Relaxed structures: Ba2FeTaO6

One point defect at a time was put into Ba2FeTaO6: Fe vacancy; Ta vacancy; Fe-on-Ta antisite. The perfect cell has 40 atoms. Its lattice was held, and the atoms relaxed.

Ba2FeTaO6 (Fm-3m), spin-polarized, not the ground state, relaxed in r2SCAN:
{"group": "Fm-3m", "cell": {"a": 8.116}, "sites": [["Ba", "8c", 0.25, 0.25, 0.25], ["Fe", "4a", 0, 0, 0], ["O", "24e", 0, 0, 0.2537], ["Ta", "4b", 0, 0, 0.5]]}

Ba2FeTaO6 (Fm-3m), spin-polarized, not the ground state, relaxed in r2SCAN+rVV10:
{"group": "Fm-3m", "cell": {"a": 8.09}, "sites": [["Ba", "8c", 0.25, 0.25, 0.25], ["Fe", "4a", 0, 0, 0], ["O", "24e", 0, 0, 0.2534], ["Ta", "4b", 0, 0, 0.5]]}

A neutral Fe vacancy in Ba2FeTaO6 (Fm-3m), 40-atom cell, spin-polarized, not the ground state, relaxed in r2SCAN:
{"group": "Pm-3m", "cell": {"a": 8.116}, "sites": [["Ba", "8g", 0.243, 0.243, 0.243], ["Fe", "3c", 0, 0.5, 0.5], ["O", "6e", 0, 0, 0.2664], ["O", "6f", 0.2526, 0.5, 0.5], ["O", "12h", 0, 0.252, 0.5], ["Ta", "1b", 0.5, 0.5, 0.5], ["Ta", "3d", 0, 0, 0.5]]}

A neutral Fe vacancy in Ba2FeTaO6 (Fm-3m), 40-atom cell, spin-polarized, not the ground state, relaxed in PBEsol:
{"group": "Pm-3m", "cell": {"a": 8.075}, "sites": [["Ba", "8g", 0.2394, 0.2394, 0.2394], ["Fe", "3c", 0, 0.5, 0.5], ["O", "6e", 0, 0, 0.2652], ["O", "6f", 0.2502, 0.5, 0.5], ["O", "12h", 0, 0.2549, 0.5], ["Ta", "1b", 0.5, 0.5, 0.5], ["Ta", "3d", 0, 0, 0.5]]}

A neutral Fe vacancy in Ba2FeTaO6 (Fm-3m), 40-atom cell, spin-polarized, not the ground state, relaxed in r2SCAN+rVV10:
{"group": "Pm-3m", "cell": {"a": 8.09}, "sites": [["Ba", "8g", 0.2431, 0.2431, 0.2431], ["Fe", "3c", 0, 0.5, 0.5], ["O", "6e", 0, 0, 0.2656], ["O", "6f", 0.2523, 0.5, 0.5], ["O", "12h", 0, 0.2523, 0.5], ["Ta", "1b", 0.5, 0.5, 0.5], ["Ta", "3d", 0, 0, 0.5]]}

A neutral Ta vacancy in Ba2FeTaO6 (Fm-3m), 40-atom cell, spin-polarized, not the ground state, relaxed in r2SCAN:
{"group": "Pm-3m", "cell": {"a": 8.116}, "sites": [["Ba", "8g", 0.2617, 0.2617, 0.2617], ["Fe", "1a", 0, 0, 0], ["Fe", "3c", 0, 0.5, 0.5], ["O", "6e", 0, 0, 0.2523], ["O", "6f", 0.2155, 0.5, 0.5], ["O", "12h", 0, 0.2465, 0.5], ["Ta", "3d", 0, 0, 0.5]]}

A neutral Ta vacancy in Ba2FeTaO6 (Fm-3m), 40-atom cell, spin-polarized, not the ground state, relaxed in PBEsol:
{"group": "Pm-3m", "cell": {"a": 8.075}, "sites": [["Ba", "8g", 0.2623, 0.2623, 0.2623], ["Fe", "1a", 0, 0, 0], ["Fe", "3c", 0, 0.5, 0.5], ["O", "6e", 0, 0, 0.2497], ["O", "6f", 0.217, 0.5, 0.5], ["O", "12h", 0, 0.2474, 0.5], ["Ta", "3d", 0, 0, 0.5]]}

A neutral Ta vacancy in Ba2FeTaO6 (Fm-3m), 40-atom cell, spin-polarized, not the ground state, relaxed in r2SCAN+rVV10:
{"group": "Pm-3m", "cell": {"a": 8.09}, "sites": [["Ba", "8g", 0.2617, 0.2617, 0.2617], ["Fe", "1a", 0, 0, 0], ["Fe", "3c", 0, 0.5, 0.5], ["O", "6e", 0, 0, 0.2519], ["O", "6f", 0.2164, 0.5, 0.5], ["O", "12h", 0, 0.247, 0.5], ["Ta", "3d", 0, 0, 0.5]]}

A neutral Fe-on-Ta antisite in Ba2FeTaO6 (Fm-3m), 40-atom cell, spin-polarized, not the ground state, relaxed in r2SCAN:
{"group": "Pm-3m", "cell": {"a": 8.116}, "sites": [["Ba", "8g", 0.2541, 0.2541, 0.2541], ["Fe", "1a", 0, 0, 0], ["Fe", "1b", 0.5, 0.5, 0.5], ["Fe", "3c", 0, 0.5, 0.5], ["O", "6e", 0, 0, 0.255], ["O", "6f", 0.2598, 0.5, 0.5], ["O", "12h", 0, 0.2479, 0.5], ["Ta", "3d", 0, 0, 0.5]]}

A neutral Fe-on-Ta antisite in Ba2FeTaO6 (Fm-3m), 40-atom cell, spin-polarized, not the ground state, relaxed in PBEsol:
{"group": "Pm-3m", "cell": {"a": 8.075}, "sites": [["Ba", "8g", 0.2549, 0.2549, 0.2549], ["Fe", "1a", 0, 0, 0], ["Fe", "1b", 0.5, 0.5, 0.5], ["Fe", "3c", 0, 0.5, 0.5], ["O", "6e", 0, 0, 0.2544], ["O", "6f", 0.2575, 0.5, 0.5], ["O", "12h", 0, 0.2487, 0.5], ["Ta", "3d", 0, 0, 0.5]]}

A neutral Fe-on-Ta antisite in Ba2FeTaO6 (Fm-3m), 40-atom cell, spin-polarized, not the ground state, relaxed in r2SCAN+rVV10:
{"group": "Pm-3m", "cell": {"a": 8.09}, "sites": [["Ba", "8g", 0.254, 0.254, 0.254], ["Fe", "1a", 0, 0, 0], ["Fe", "1b", 0.5, 0.5, 0.5], ["Fe", "3c", 0, 0.5, 0.5], ["O", "6e", 0, 0, 0.2547], ["O", "6f", 0.2595, 0.5, 0.5], ["O", "12h", 0, 0.2482, 0.5], ["Ta", "3d", 0, 0, 0.5]]}
